Relaxed structures: Ca6SeTe5

In Ca6SeTe5, a fraction x of the Te atoms was replaced by S. Every composition used one cell of 12 atoms with 5 of these sites, and the atoms and the lattice relaxed.

Ca6SeTe5 (C2/m), relaxed in SOGGA11 (VASP):
{"group": "C2/m", "cell": {"a": 7.764, "b": 13.436, "c": 7.756, "beta": 109.49}, "sites": [["Ca", "4i", 0.2394, 0.5, 0.2538], ["Ca", "8j", 0.2417, 0.3392, 0.7431], ["Se", "2d", 0, 0.5, 0.5], ["Te", "2a", 0, 0, 0], ["Te", "4g", 0, 0.3292, 0], ["Te", "4h", 0, 0.1661, 0.5]]}

Ca6SeTe4S (C2/m), relaxed in r2SCAN (VASP):
{"group": "C2/m", "cell": {"a": 7.612, "b": 13.197, "c": 7.611, "beta": 110.05}, "sites": [["Ca", "4i", 0.2445, 0, 0.7529], ["Ca", "8j", 0.2455, 0.1519, 0.2463], ["S", "2a", 0, 0, 0], ["Se", "2d", 0, 0.5, 0.5], ["Te", "4g", 0, 0.331, 0], ["Te", "4h", 0, 0.1704, 0.5]]}

Ca6SeTe4S (C2/m), relaxed in PBEsol (VASP):
{"group": "C2/m", "cell": {"a": 7.509, "b": 13.029, "c": 7.507, "beta": 110.07}, "sites": [["Ca", "4i", 0.2442, 0, 0.7527], ["Ca", "8j", 0.2451, 0.1515, 0.2459], ["S", "2a", 0, 0, 0], ["Se", "2d", 0, 0.5, 0.5], ["Te", "4g", 0, 0.3306, 0], ["Te", "4h", 0, 0.1714, 0.5]]}

Ca6SeTe4S (C2/m), relaxed in HSE06 (VASP):
{"group": "C2/m", "cell": {"a": 7.606, "b": 13.195, "c": 7.605, "beta": 110.08}, "sites": [["Ca", "4i", 0.2444, 0, 0.7528], ["Ca", "8j", 0.2453, 0.1517, 0.2462], ["S", "2a", 0, 0, 0], ["Se", "2d", 0, 0.5, 0.5], ["Te", "4g", 0, 0.3309, 0], ["Te", "4h", 0, 0.1705, 0.5]]}

Ca6SeTe2S3 (C2), relaxed in PBEsol (VASP):
{"group": "C2", "cell": {"a": 7.261, "b": 12.539, "c": 7.259, "beta": 110.28}, "sites": [["Ca", "4c", 0.2448, 0.9825, 0.7532], ["Ca", "4c", 0.245, 0.17, 0.2457], ["Ca", "4c", 0.2457, 0.8476, 0.2478], ["S", "2a", 0, 0.0012, 0], ["S", "2a", 0, 0.332, 0], ["S", "2b", 0, 0.8314, 0.5], ["Se", "2b", 0, 0.5037, 0.5], ["Te", "2a", 0, 0.6649, 0], ["Te", "2b", 0, 0.1665, 0.5]]}

Ca6SeTe2S3 (C2), relaxed in SOGGA11 (VASP):
{"group": "C2", "cell": {"a": 7.395, "b": 12.772, "c": 7.393, "beta": 110.4}, "sites": [["Ca", "4c", 0.245, 0.9822, 0.7528], ["Ca", "4c", 0.2451, 0.17, 0.2456], ["Ca", "4c", 0.2456, 0.8479, 0.2477], ["S", "2a", 0, 0.0016, 0], ["S", "2a", 0, 0.3317, 0], ["S", "2b", 0, 0.8309, 0.5], ["Se", "2b", 0, 0.5046, 0.5], ["Te", "2a", 0, 0.6646, 0], ["Te", "2b", 0, 0.1665, 0.5]]}

Ca6SeTeS4 (C2), relaxed in PBEsol (VASP):
{"group": "C2", "cell": {"a": 7.107, "b": 12.302, "c": 7.085, "beta": 109.43}, "sites": [["Ca", "4c", 0.2316, 0.8299, 0.2559], ["Ca", "4c", 0.2332, 0.0092, 0.7458], ["Ca", "4c", 0.2427, 0.6609, 0.746], ["S", "2a", 0, 0.0001, 0], ["S", "2a", 0, 0.666, 0], ["S", "2b", 0, 0.169, 0.5], ["S", "2b", 0, 0.8332, 0.5], ["Se", "2b", 0, 0.4962, 0.5], ["Te", "2a", 0, 0.3355, 0]]}

Ca6SeS5 (C2/m), relaxed in PBEsol (VASP):
{"group": "C2/m", "cell": {"a": 6.956, "b": 12.048, "c": 6.955, "beta": 109.48}, "sites": [["Ca", "4i", 0.245, 0, 0.7535], ["Ca", "8j", 0.2459, 0.1698, 0.2473], ["S", "2a", 0, 0, 0], ["S", "4g", 0, 0.3342, 0], ["S", "4h", 0, 0.1667, 0.5], ["Se", "2d", 0, 0.5, 0.5]]}
